Relaxed structures: Ru3NiAl4

A uniaxial stress strained Ru3NiAl4 along [001]. Positive strain is tensile. The atoms and the rest of the lattice relaxed, so that the only stress is the imposed one.

Ru3NiAl4 (Cmmm), -0.8% uniaxial strain along [001], relaxed in r2SCAN (VASP):
{"group": "Cmmm", "cell": {"a": 5.885, "b": 11.766, "c": 2.977}, "sites": [["Al", "8p", 0.247, 0.3749, 0], ["Ni", "2d", 0, 0, 0.5], ["Ru", "2c", 0, 0.5, 0.5], ["Ru", "4j", 0, 0.2443, 0.5]]}

Ru3NiAl4 (Cmmm), -0.8% uniaxial strain along [001], relaxed in PBEsol (VASP):
{"group": "Cmmm", "cell": {"a": 5.879, "b": 11.751, "c": 2.969}, "sites": [["Al", "8p", 0.2478, 0.3751, 0], ["Ni", "2d", 0, 0, 0.5], ["Ru", "2c", 0, 0.5, 0.5], ["Ru", "4j", 0, 0.245, 0.5]]}

Ru3NiAl4 (Cmmm), +0.8% uniaxial strain along [001], relaxed in r2SCAN (VASP):
{"group": "Cmmm", "cell": {"a": 5.859, "b": 11.713, "c": 3.025}, "sites": [["Al", "8p", 0.2465, 0.3747, 0], ["Ni", "2d", 0, 0, 0.5], ["Ru", "2c", 0, 0.5, 0.5], ["Ru", "4j", 0, 0.2436, 0.5]]}

Ru3NiAl4 (Cmmm), +0.8% uniaxial strain along [001], relaxed in PBEsol (VASP):
{"group": "Cmmm", "cell": {"a": 5.85, "b": 11.698, "c": 3.017}, "sites": [["Al", "8p", 0.2473, 0.375, 0], ["Ni", "2d", 0, 0, 0.5], ["Ru", "2c", 0, 0.5, 0.5], ["Ru", "4j", 0, 0.2443, 0.5]]}

Ru3NiAl4 (Cmmm), +1.6% uniaxial strain along [001], relaxed in r2SCAN (VASP):
{"group": "Cmmm", "cell": {"a": 5.847, "b": 11.685, "c": 3.049}, "sites": [["Al", "8p", 0.2463, 0.3746, 0], ["Ni", "2d", 0, 0, 0.5], ["Ru", "2c", 0, 0.5, 0.5], ["Ru", "4j", 0, 0.2433, 0.5]]}

Ru3NiAl4 (Cmmm), +1.6% uniaxial strain along [001], relaxed in PBEsol (VASP):
{"group": "Cmmm", "cell": {"a": 5.835, "b": 11.671, "c": 3.041}, "sites": [["Al", "8p", 0.2471, 0.3749, 0], ["Ni", "2d", 0, 0, 0.5], ["Ru", "2c", 0, 0.5, 0.5], ["Ru", "4j", 0, 0.2441, 0.5]]}

Ru3NiAl4 (Cmmm), +1.6% uniaxial strain along [001], other dimensions held, relaxed in r2SCAN (VASP):
{"group": "Cmmm", "cell": {"a": 5.873, "b": 11.739, "c": 3.049}, "sites": [["Al", "8p", 0.246, 0.3745, 0], ["Ni", "2d", 0, 0, 0.5], ["Ru", "2c", 0, 0.5, 0.5], ["Ru", "4j", 0, 0.2433, 0.5]]}

Ru3NiAl4 (Cmmm), +1.6% uniaxial strain along [001], other dimensions held, relaxed in PBEsol (VASP):
{"group": "Cmmm", "cell": {"a": 5.864, "b": 11.725, "c": 3.041}, "sites": [["Al", "8p", 0.2468, 0.3748, 0], ["Ni", "2d", 0, 0, 0.5], ["Ru", "2c", 0, 0.5, 0.5], ["Ru", "4j", 0, 0.244, 0.5]]}
